Relaxed structures: CeC3O6H3

One point defect at a time was put into CeC3O6H3: O vacancy (3-fold site); C interstitial; Li interstitial. The perfect cell has 26 atoms. Its lattice was held, and the atoms relaxed.

A neutral O vacancy (3-fold site) in CeC3O6H3 (R3m), 26-atom cell, spin-polarized, relaxed in PBEsol:
25
Lattice="5.3223 3.0728 -2.7106 -5.3223 3.0728 -2.7106 0 6.1456 2.7106" pbc="T T T"
C -2.338 4.678 -3.605
C 0.102 8.904 -3.605
C 1.67 5.181 -3.463
O -1.279 5.373 -3.467
O 0.029 7.64 -3.467
O -3.043 4.282 -2.643
O 0.093 9.712 -2.643
O 2.203 4.873 -2.38
C -0.021 2.715 -2.151
C 2.961 7.879 -2.151
C -2.692 7.7 -2.149
Ce 0.187 6.038 -1.442
O -0.118 3.623 -1.285
O 2.126 7.509 -1.285
O -1.978 7.288 -1.207
H 2.952 4.441 -0.478
H -2.605 4.642 -0.515
H 0 9.153 -0.515
Ce -5.05 9.061 0.051
O 1.53 5.262 0.705
H 0.161 3.147 0.776
O -1.247 5.353 0.817
H 2.677 7.506 0.776
O 0.063 7.622 0.817
H -3.062 7.913 1.026

A neutral Li interstitial in CeC3O6H3 (R3m), 26-atom cell, spin-polarized, relaxed in PBEsol:
27
Lattice="5.3223 3.0728 -2.7106 -5.3223 3.0728 -2.7106 0 6.1456 2.7106" pbc="T T T"
C 0.128 8.856 -3.758
C -2.569 4.724 -3.657
O -0.218 7.653 -3.552
O -1.424 5.268 -3.521
O 1.303 5.33 -3.49
C 2.576 5.178 -3.375
O 3.093 4.048 -3.088
O 0.283 9.718 -2.833
O -3.247 4.255 -2.712
C -0.035 2.727 -2.348
C -2.934 7.66 -2.247
Li 2.208 9.455 -2.221
O 1.81 7.557 -1.66
C 3.071 7.359 -1.58
Ce -0.101 6.026 -1.476
O 0.061 3.575 -1.422
O -2.336 7.157 -1.249
H 3.441 6.501 -0.998
H -2.091 2.964 -0.897
H -0.081 9.233 -0.687
H 2.773 4.337 -0.548
O 1.389 5.357 0.537
H 0.278 3.031 0.61
O -1.405 5.123 0.608
O -0.08 7.615 0.553
H 2.343 7.746 0.735
Ce -0.037 6.065 2.582
